Relaxed structures: MgZn2Se2Te

Films of MgZn2Se2Te with (100) faces were cut to different thicknesses. Each has the bulk's composition, and bare surfaces. Indices refer to the conventional cell of the ordered crystal (Imm2). The in-plane lattice was held at the bulk's, and all atoms relaxed.

MgZn2Se2Te (Imm2), relaxed in HSE06:
{"group": "Imm2", "cell": {"a": 4.18, "b": 12.684, "c": 5.93}, "sites": [["Mg", "2a", 0, 0, 0.9703], ["Se", "4d", 0, 0.174, 0.7439], ["Te", "2b", 0, 0.5, 0.7707], ["Zn", "4d", 0, 0.3235, 0.0107]]}

The (100) surface of MgZn2Se2Te (Imm2), 4.1 Å film, relaxed in HSE06:
12
Lattice="5.93 0 0 0 12.6838 0 0 0 15.066" pbc="T T F"
Te 4.085 0 6.107
Se 4.254 4.184 6.407
Se 4.254 8.5 6.407
Zn 3.154 2.19 7.179
Zn 3.154 10.493 7.179
Mg 3.337 6.342 7.357
Mg 0.372 0 7.709
Zn 0.189 4.152 7.887
Zn 0.189 8.532 7.887
Se 1.289 2.158 8.659
Se 1.289 10.526 8.659
Te 1.12 6.342 8.959

The (100) surface of MgZn2Se2Te (Imm2), 4.1 Å film, relaxed in PBEsol:
12
Lattice="5.8748 0 0 0 12.5894 0 0 0 15.066" pbc="T T F"
Te 4.015 0 6.131
Se 4.215 4.131 6.383
Se 4.215 8.458 6.383
Zn 3.121 2.179 7.208
Zn 3.121 10.411 7.208
Mg 3.343 6.295 7.384
Mg 0.406 0 7.682
Zn 0.184 4.116 7.858
Zn 0.184 8.474 7.858
Se 1.278 2.164 8.683
Se 1.278 10.426 8.683
Te 1.077 6.295 8.935

The (100) surface of MgZn2Se2Te (Imm2), 4.1 Å film, relaxed in r2SCAN:
12
Lattice="5.9038 0 0 0 12.6418 0 0 0 15.066" pbc="T T F"
Te 4.052 0 6.113
Se 4.236 4.16 6.408
Se 4.236 8.482 6.408
Zn 3.14 2.183 7.187
Zn 3.14 10.459 7.187
Mg 3.337 6.321 7.368
Mg 0.385 0 7.698
Zn 0.188 4.138 7.879
Zn 0.188 8.504 7.879
Se 1.284 2.161 8.658
Se 1.284 10.481 8.658
Te 1.1 6.321 8.953

The (100) surface of MgZn2Se2Te (Imm2), 6.2 Å film, relaxed in HSE06:
18
Lattice="5.93 0 0 0 12.6838 0 0 0 17.1319" pbc="T T F"
Te 4.328 0 6.182
Se 4.447 4.125 6.409
Se 4.447 8.559 6.409
Mg 3.31 6.342 6.774
Zn 3.149 2.173 6.93
Zn 3.149 10.511 6.93
Mg 5.844 0 8.566
Se 1.339 2.183 8.566
Zn 5.651 4.134 8.566
Te 1.23 6.342 8.566
Zn 5.651 8.55 8.566
Se 1.339 10.501 8.566
Zn 3.149 2.173 10.202
Zn 3.149 10.511 10.202
Mg 3.31 6.342 10.358
Se 4.447 4.125 10.722
Se 4.447 8.559 10.722
Te 4.328 0 10.95

The (100) surface of MgZn2Se2Te (Imm2), 6.2 Å film, relaxed in PBEsol:
18
Lattice="5.8748 0 0 0 12.5894 0 0 0 17.1319" pbc="T T F"
Te 4.268 0 6.186
Se 4.426 4.071 6.413
Se 4.426 8.519 6.413
Mg 3.296 6.295 6.805
Zn 3.131 2.153 6.981
Zn 3.131 10.436 6.981
Mg 5.771 0 8.566
Se 1.312 2.185 8.566
Zn 5.576 4.104 8.566
Te 1.188 6.295 8.566
Zn 5.576 8.485 8.566
Se 1.312 10.404 8.566
Zn 3.131 2.153 10.151
Zn 3.131 10.436 10.151
Mg 3.296 6.295 10.327
Se 4.426 4.071 10.719
Se 4.426 8.519 10.719
Te 4.268 0 10.946

The (100) surface of MgZn2Se2Te (Imm2), 6.2 Å film, relaxed in r2SCAN:
18
Lattice="5.9038 0 0 0 12.6418 0 0 0 17.1319" pbc="T T F"
Te 4.296 0 6.184
Se 4.431 4.101 6.416
Se 4.431 8.541 6.416
Mg 3.297 6.321 6.773
Zn 3.145 2.163 6.957
Zn 3.145 10.479 6.957
Mg 5.82 0 8.566
Se 1.329 2.185 8.566
Zn 5.619 4.124 8.566
Te 1.216 6.321 8.566
Zn 5.619 8.518 8.566
Se 1.329 10.457 8.566
Zn 3.145 2.163 10.175
Zn 3.145 10.479 10.175
Mg 3.297 6.321 10.359
Se 4.431 4.101 10.716
Se 4.431 8.541 10.716
Te 4.296 0 10.948

The (100) surface of MgZn2Se2Te (Imm2), 8.3 Å film, relaxed in HSE06:
24
Lattice="5.93 0 0 0 12.6838 0 0 0 19.1979" pbc="T T F"
Te 4.248 0 6.073
Se 4.466 4.113 6.389
Se 4.466 8.571 6.389
Mg 3.417 6.342 6.918
Zn 3.193 2.175 7.018
Zn 3.193 10.509 7.018
Mg 5.925 0 8.289
Zn 5.755 4.123 8.452
Zn 5.755 8.56 8.452
Se 1.383 2.177 8.629
Te 1.29 6.342 8.622
Se 1.383 10.507 8.629
Te 4.255 0 10.575
Se 4.348 4.165 10.568
Se 4.348 8.519 10.568
Zn 2.79 2.218 10.746
Zn 2.79 10.465 10.746
Mg 2.96 6.342 10.909
Zn 0.228 4.167 12.18
Zn 0.228 8.517 12.18
Mg 0.452 0 12.28
Se 1.501 2.229 12.809
Se 1.501 10.455 12.809
Te 1.283 6.342 13.125

The (100) surface of MgZn2Se2Te (Imm2), 8.3 Å film, relaxed in PBEsol:
24
Lattice="5.8748 0 0 0 12.5894 0 0 0 19.1979" pbc="T T F"
Te 4.168 0 6.084
Se 4.444 4.056 6.402
Se 4.444 8.534 6.402
Mg 3.432 6.295 6.995
Zn 3.173 2.157 7.077
Zn 3.173 10.432 7.077
Mg 5.856 0 8.281
Zn 5.694 4.088 8.461
Zn 5.694 8.501 8.461
Te 1.252 6.295 8.636
Se 1.365 2.172 8.656
Se 1.365 10.417 8.656
Se 4.303 4.123 10.542
Se 4.303 8.467 10.542
Te 4.19 0 10.562
Zn 2.757 2.207 10.737
Zn 2.757 10.383 10.737
Mg 2.919 6.295 10.917
Zn 0.235 4.137 12.121
Zn 0.235 8.452 12.121
Mg 0.495 0 12.203
Se 1.507 2.239 12.796
Se 1.507 10.35 12.796
Te 1.231 6.295 13.114

The (100) surface of MgZn2Se2Te (Imm2), 8.3 Å film, relaxed in r2SCAN:
24
Lattice="5.9038 0 0 0 12.6418 0 0 0 19.1979" pbc="T T F"
Te 4.21 0 6.079
Se 4.453 4.087 6.401
Se 4.453 8.555 6.401
Mg 3.413 6.321 6.923
Zn 3.186 2.166 7.042
Zn 3.186 10.475 7.042
Mg 5.898 0 8.29
Zn 5.725 4.111 8.462
Zn 5.725 8.531 8.462
Se 1.376 2.177 8.634
Te 1.278 6.321 8.619
Se 1.376 10.465 8.634
Te 4.23 0 10.579
Se 4.328 4.144 10.564
Se 4.328 8.498 10.564
Zn 2.773 2.21 10.736
Zn 2.773 10.432 10.736
Mg 2.946 6.321 10.908
Zn 0.234 4.154 12.156
Zn 0.234 8.487 12.156
Mg 0.461 0 12.274
Se 1.501 2.234 12.797
Se 1.501 10.408 12.797
Te 1.258 6.321 13.119
